Relaxed structures: Sb2SeTe2

Sheets with different numbers of (0001) layers were taken from layered Sb2SeTe2, stacked as in the bulk. Each sheet stands free in vacuum, and its atoms and in-plane lattice relaxed.

Sb2SeTe2 (R3m), relaxed in PBE+D3(BJ) (VASP):
{"group": "R3m", "cell": {"a": 4.193, "c": 29.094}, "sites": [["Sb", "3a", 0, 0, 0.4037], ["Sb", "3a", 0, 0, 0.5992], ["Se", "3a", 0, 0, 0.7882], ["Te", "3a", 0, 0, 0.003], ["Te", "3a", 0, 0, 0.2059]]}
